Relaxed structures: TaGeSi

A uniaxial stress strained TaGeSi along [110]. Positive strain is tensile. The atoms and the rest of the lattice relaxed, so that the only stress is the imposed one.

TaGeSi (I4mm), -2% uniaxial strain along [110], relaxed in PBE (GPAW):
{"group": "Fmm2", "cell": {"a": 4.635, "b": 4.729, "c": 8.427}, "sites": [["Ge", "4a", 0, 0, 0.6678], ["Si", "4a", 0, 0, 0.3354], ["Ta", "4a", 0, 0, 0.9969]]}

TaGeSi (I4mm), -1% uniaxial strain along [110], relaxed in PBE (GPAW):
{"group": "Fmm2", "cell": {"a": 4.682, "b": 4.73, "c": 8.405}, "sites": [["Ge", "4a", 0, 0, 0.6673], ["Si", "4a", 0, 0, 0.3357], ["Ta", "4a", 0, 0, 0.997]]}

TaGeSi (I4mm), +1% uniaxial strain along [110], relaxed in PBE (GPAW):
{"group": "Fmm2", "cell": {"a": 4.73, "b": 4.777, "c": 8.367}, "sites": [["Ge", "4a", 0, 0, 0.3334], ["Si", "4a", 0, 0, 0.6638], ["Ta", "4a", 0, 0, 0.0029]]}

TaGeSi (I4mm), +2% uniaxial strain along [110], relaxed in PBE (GPAW):
{"group": "Fmm2", "cell": {"a": 4.73, "b": 4.824, "c": 8.35}, "sites": [["Ge", "4a", 0, 0, 0.3337], ["Si", "4a", 0, 0, 0.6635], ["Ta", "4a", 0, 0, 0.0028]]}

TaGeSi (I4mm), +2% uniaxial strain along [110], other dimensions held, relaxed in PBE (GPAW):
{"group": "Fmm2", "cell": {"a": 4.729, "b": 4.824, "c": 8.385}, "sites": [["Ge", "4a", 0, 0, 0.3337], ["Si", "4a", 0, 0, 0.6634], ["Ta", "4a", 0, 0, 0.0029]]}
